Crystal record: CaSn2Se3 (Immm)

The starting structure is a calculated one from the Alexandria database (agm005644519).

We optimised the atoms and lattice with plane-wave r2SCAN, keeping the symmetry. For comparison we relaxed it with the hybrid HSE06, PBEsol and the machine-learned potential PET-OMat-S+D3(BJ).

Computing times, on virtual CPUs of a shared AMD EPYC server
Method | k-points | One run
r2SCAN | 6×6×6 | 47 s on 1 CPU
PBEsol | 6×6×6 | 28 s on 1 CPU
r2SCAN+D3(BJ) | 6×6×6 | 24 s on 1 CPU
DD-RSH-CAM | 3×3×3 | 40 s on 1 CPU
HSE06 | 4×4×4 | 34 s on 2 CPUs
PET-OMat-S+D3(BJ) | n/a | under 1 s on 1 CPU
One run is the wall time to compute the 6-atom cell from scratch, at fixed geometry with those k-points, plus any analysis of its bands, orbitals and charges, which differs between methods. One run of DD-RSH-CAM leaves out the run for its permittivity. Semilocal runs correct the energies, forces and stresses of HSE06 for a coarse k-mesh, and a single run's time leaves them out.

The HSE06 k-mesh is coarse, which can put its gap about 0.05 eV off.

data_CaSn2Se3
_symmetry_space_group_name_H-M 'Immm'
_symmetry_Int_Tables_number 71
_cell_length_a 4.247
_cell_length_b 6.001
_cell_length_c 12.802
_cell_angle_alpha 90
_cell_angle_beta 90
_cell_angle_gamma 90
loop_
_atom_site_label
_atom_site_fract_x
_atom_site_fract_y
_atom_site_fract_z
Ca1 0 0 0
Se1 0 0.5 0
Se2 0.5 0 0.163
Sn1 0 0 0.3342

Ca has 6 Se at 2.98 to 3.00 Å; Sn has 6 Se at 3.00 to 3.05 Å.

At 0 K, r2SCAN finds it unstable, with imaginary vibration at the zone centre (down to 36i cm⁻¹), though PBEsol finds no imaginary vibration at the zone centre.

Property | r2SCAN | HSE06 | PBEsol | PET-OMat-S+D3(BJ)
Band gap (eV) | 0.65 | 0.81 | 0.36 | n/a
Formation energy (eV/atom) | −1.024 | −0.979 | −0.957 | −0.997
Volume per atom (Å³) | 27.19 | 27.19 | 26.30 | 26.55
Bulk modulus (GPa) | n/a | n/a | 54 | 52
Harmonic-mean electron mass (m_e) | 0.181 | 0.179 | 0.159 | n/a
Harmonic-mean hole mass (m_e) | 0.14 | 0.15 | 0.12 | n/a
Shear modulus (GPa) | n/a | n/a | 30 | 27
Debye temperature from elasticity (K) | n/a | n/a | 260 | 250

In r2SCAN the gap is indirect; the valence edge is mainly Se p and Sn s; the conduction edge is mainly Sn p.